Relaxed structures: Ba8Sb4OH2

One point defect at a time was put into Ba8Sb4OH2: H vacancy; Ba vacancy (next to 4 H). The perfect cell has 30 atoms. Its lattice was held, and the atoms relaxed.

Ba8Sb4OH2 (I4/mmm), relaxed in r2SCAN:
{"group": "I4/mmm", "cell": {"a": 5.214, "c": 37.987}, "sites": [["Ba", "4c", 0, 0.5, 0], ["Ba", "4d", 0, 0.5, 0.25], ["Ba", "4e", 0, 0, 0.0847], ["Ba", "4e", 0, 0, 0.3407], ["H", "4e", 0, 0, 0.2712], ["O", "2a", 0, 0, 0], ["Sb", "4e", 0, 0, 0.18], ["Sb", "4e", 0, 0, 0.4331]]}

Ba8Sb4OH2 (I4/mmm), relaxed in PBEsol:
{"group": "I4/mmm", "cell": {"a": 5.134, "c": 37.396}, "sites": [["Ba", "4c", 0, 0.5, 0], ["Ba", "4d", 0, 0.5, 0.25], ["Ba", "4e", 0, 0, 0.0848], ["Ba", "4e", 0, 0, 0.3405], ["H", "4e", 0, 0, 0.2708], ["O", "2a", 0, 0, 0], ["Sb", "4e", 0, 0, 0.1803], ["Sb", "4e", 0, 0, 0.433]]}

A neutral H vacancy in Ba8Sb4OH2 (I4/mmm), 30-atom cell, spin-polarized, relaxed in r2SCAN:
29
Lattice="-5.214 5.214 0 -5.214 -5.214 0 2.607 2.607 18.9933" pbc="T T T"
Ba -5.214 -2.608 0.053
Ba -7.822 0 0.053
Ba -2.606 0 0.053
Ba -5.214 2.608 0.053
O -5.214 0 0.4
O 0 0 0.417
Sb -2.607 -2.607 2.529
Sb -2.607 2.607 2.529
Ba -5.214 0 3.135
Ba 0 0 3.143
Ba -2.607 -2.607 6.011
Ba -2.607 2.607 6.011
Sb -5.214 0 6.822
Sb 0 0 6.893
H -2.607 -2.607 8.654
H -2.607 2.607 8.655
Ba -5.214 -2.577 9.44
Ba -7.791 0 9.44
Ba -2.637 0 9.44
Ba -5.214 2.577 9.44
H -5.214 0 10.294
Sb -2.607 -2.607 12.125
Sb -2.607 2.607 12.127
Ba -5.214 0 12.902
Ba 0 0 12.892
Ba -2.607 -2.607 15.622
Ba -2.607 2.607 15.629
Sb -5.214 0 16.443
Sb 0 0 16.43

A neutral H vacancy in Ba8Sb4OH2 (I4/mmm), 30-atom cell, spin-polarized, relaxed in PBEsol:
29
Lattice="-5.1336 5.1336 0 -5.1336 -5.1336 0 2.5668 2.5668 18.6981" pbc="T T T"
Ba -5.134 -2.568 0.042
Ba -7.701 0 0.042
Ba -2.566 0 0.042
Ba -5.134 2.568 0.042
O -5.134 0 0.437
O 0 0 0.452
Sb -2.567 -2.567 2.489
Sb -2.567 2.567 2.488
Ba -5.134 0 3.086
Ba 0 0 3.097
Ba -2.567 -2.567 5.92
Ba -2.567 2.567 5.92
Sb -5.134 0 6.743
Sb 0 0 6.818
H -2.567 -2.567 8.53
H -2.567 2.567 8.53
Ba -5.134 -2.524 9.294
Ba -7.657 0 9.294
Ba -2.61 0 9.294
Ba -5.134 2.524 9.294
H -5.134 0 10.118
Sb -2.567 -2.567 11.905
Sb -2.567 2.567 11.905
Ba -5.134 0 12.704
Ba 0 0 12.707
Ba -2.567 -2.567 15.357
Ba -2.567 2.567 15.361
Sb -5.134 0 16.182
Sb 0 0 16.16

A neutral Ba vacancy (next to 4 H) in Ba8Sb4OH2 (I4/mmm), 30-atom cell, spin-polarized, relaxed in r2SCAN:
{"group": "C222", "cell": {"a": 7.374, "b": 37.987, "c": 7.374}, "sites": [["Ba", "2a", 0, 0, 0], ["Ba", "2b", 0, 0.5, 0], ["Ba", "2c", 0, 0.5, 0.5], ["Ba", "4g", 0, 0.2496, 0], ["Ba", "4h", 0, 0.2496, 0.5], ["Ba", "8l", 0.2384, 0.0892, 0.2613], ["Ba", "8l", 0.2452, 0.3335, 0.7539], ["H", "8l", 0.2331, 0.478, 0.2331], ["O", "4k", 0.25, 0.25, 0.7507], ["Sb", "8l", 0.2339, 0.4256, 0.766], ["Sb", "8l", 0.2491, 0.1835, 0.2512]]}

A neutral Ba vacancy (next to 4 H) in Ba8Sb4OH2 (I4/mmm), 30-atom cell, spin-polarized, relaxed in PBEsol:
{"group": "C222", "cell": {"a": 7.26, "b": 37.396, "c": 7.26}, "sites": [["Ba", "2a", 0, 0, 0], ["Ba", "2b", 0, 0.5, 0], ["Ba", "2c", 0, 0.5, 0.5], ["Ba", "4g", 0, 0.2496, 0], ["Ba", "4h", 0, 0.2496, 0.5], ["Ba", "8l", 0.2386, 0.0888, 0.2611], ["Ba", "8l", 0.2454, 0.3337, 0.7537], ["H", "8l", 0.2341, 0.4786, 0.2341], ["O", "4k", 0.25, 0.25, 0.7506], ["Sb", "8l", 0.2336, 0.426, 0.7663], ["Sb", "8l", 0.2494, 0.1834, 0.251]]}
